Relaxed structures: BaMg2Sb2

Films of BaMg2Sb2 with (10-11) faces were cut to different thicknesses. Each has the bulk's composition, and bare surfaces. The in-plane lattice was held at the bulk's, and all atoms relaxed.

The (10-11) surface of BaMg2Sb2 (P-3m1), 7.4 Å film, relaxed in PBE (VASP):
10
Lattice="4.8205 0 0 -2.4103 9.213 0 0 0 19.6868" pbc="T T F"
Sb 0 7.934 6.428
Ba 2.41 1.72 8.038
Mg 2.41 7.916 7.959
Mg 0 5.896 8.229
Sb 2.41 4.999 9.44
Sb 0 0.676 10.247
Mg 0 8.992 11.458
Ba 0 3.955 11.649
Mg 2.41 6.973 11.728
Sb 0 6.954 13.259

The (10-11) surface of BaMg2Sb2 (P-3m1), 11.2 Å film, relaxed in PBE (VASP):
15
Lattice="4.8205 0 0 -2.4103 9.213 0 0 0 23.4084" pbc="T T F"
Sb 0 7.962 6.385
Mg 2.41 7.873 7.889
Ba 2.41 1.654 8.123
Mg 0 5.893 8.168
Sb 2.41 4.997 9.391
Sb 0 0.552 10.298
Mg 2.41 7.095 11.418
Ba 0 3.783 11.704
Mg 2.41 0.471 11.99
Sb 0 7.015 13.111
Sb 2.41 2.569 14.017
Mg 0 1.674 15.24
Ba 2.41 5.912 15.285
Mg 0 8.907 15.52
Sb 2.41 8.818 17.024

The (10-11) surface of BaMg2Sb2 (P-3m1), 14.9 Å film, relaxed in PBE (VASP):
20
Lattice="4.8205 0 0 -2.4103 9.213 0 0 0 27.1299" pbc="T T F"
Sb 0 7.928 6.39
Mg 2.41 7.864 7.886
Ba 2.41 1.665 8.079
Mg 0 5.891 8.216
Sb 2.41 4.993 9.439
Sb 0 0.563 10.245
Mg 2.41 7.12 11.449
Ba 0 3.757 11.737
Mg 2.41 0.428 11.903
Sb 0 7.01 13.118
Sb 2.41 2.449 14.011
Mg 0 9.031 15.227
Ba 2.41 5.702 15.393
Mg 0 2.339 15.681
Sb 2.41 8.895 16.885
Sb 0 4.466 17.691
Mg 2.41 3.567 18.914
Ba 0 7.793 19.051
Mg 0 1.595 19.244
Sb 2.41 1.53 20.74
